Relaxed structures: MgTiO3

Films of MgTiO3 with (11-20) faces were cut to different thicknesses. Each has the bulk's composition, and bare surfaces. The in-plane lattice was held at the bulk's, and all atoms relaxed.

The (11-20) surface of MgTiO3 (R-3), 5.1 Å film, relaxed in PBE:
20
Lattice="7.5175 0 0 -0.6079 5.4929 0 0 0 17.5271" pbc="T T F"
O 0.885 3.179 6.65
O 6.708 0.414 6.82
O 3.847 4.489 6.789
Mg 6.587 3.991 7.162
Ti 2.12 4.283 7.473
Ti 5.045 0.584 7.591
Mg 0.79 1.372 7.678
O 2.937 0.769 7.81
O 5.62 2.532 8.161
O 0.336 4.852 8.528
O 2.511 3.387 8.999
O 5.353 0.215 9.366
O 0.517 1.977 9.717
Mg 2.665 1.374 9.849
Ti 5.928 2.162 9.936
Ti 0.726 3.956 10.054
Mg 3.777 4.248 10.365
O 4.264 2.332 10.707
O 6.518 3.75 10.738
O 1.962 5.061 10.877

The (11-20) surface of MgTiO3 (R-3), 7.6 Å film, relaxed in PBE:
30
Lattice="7.5175 0 0 -0.6079 5.4929 0 0 0 20.0753" pbc="T T F"
O 1.41 3.111 6.55
O 6.623 0.693 6.742
O 4 4.54 6.876
Mg 0.898 1.375 7.37
Mg 5.976 4.249 7.533
Ti 2.286 4.276 7.517
Ti 4.994 0.897 7.552
O 2.926 0.811 7.809
O 5.343 2.546 8.382
O 0.264 4.676 8.395
O 5.58 0.052 9.161
O 2.59 3.564 9.241
O 0.47 1.94 9.346
Mg 2.558 1.562 9.804
Ti 0.644 3.871 9.98
Ti 6.266 1.622 10.095
Mg 4.352 3.931 10.271
O 6.44 3.553 10.729
O 4.32 1.929 10.834
O 1.33 5.441 10.915
O 6.645 0.817 11.681
O 1.567 2.946 11.693
O 3.983 4.682 12.267
Mg 0.934 1.244 12.543
Ti 1.916 4.596 12.523
Ti 4.624 1.217 12.558
Mg 6.012 4.118 12.706
O 2.909 0.953 13.199
O 0.287 4.799 13.333
O 5.5 2.382 13.525

The (11-20) surface of MgTiO3 (R-3), 10.2 Å film, relaxed in PBE:
40
Lattice="7.5175 0 0 -0.6079 5.4929 0 0 0 22.6234" pbc="T T F"
O 1.42 3.135 6.515
O 6.604 0.765 6.747
O 4.01 4.571 6.913
Mg 0.912 1.407 7.366
Ti 2.267 4.298 7.507
Mg 6 4.289 7.511
Ti 4.984 0.926 7.589
O 2.931 0.834 7.818
O 5.322 2.609 8.448
O 0.278 4.695 8.374
O 5.621 0.093 9.162
O 2.557 3.551 9.22
O 0.46 1.919 9.326
Mg 2.474 1.55 9.909
Ti 0.681 3.963 10.008
Ti 6.33 1.663 10.102
Mg 4.399 3.843 10.052
O 6.452 3.562 10.729
O 4.308 1.881 10.881
O 1.259 5.407 10.993
O 1.588 2.832 11.631
O 6.665 0.866 11.742
O 3.913 4.677 11.895
Ti 4.642 1.084 12.522
Ti 2.166 4.276 12.615
Mg 5.966 4.396 12.572
Mg 0.981 1.197 12.714
O 2.995 0.828 13.298
O 0.29 4.689 13.404
O 5.352 2.653 13.461
O 5.651 0.138 14.175
O 2.569 3.544 14.249
O 0.523 1.913 14.805
Ti 5.988 1.821 15.035
Ti 0.58 3.942 15.116
Mg 4.364 3.951 15.112
Mg 2.543 1.339 15.257
O 6.354 3.669 15.71
O 4.368 1.981 15.876
O 1.427 5.104 16.108
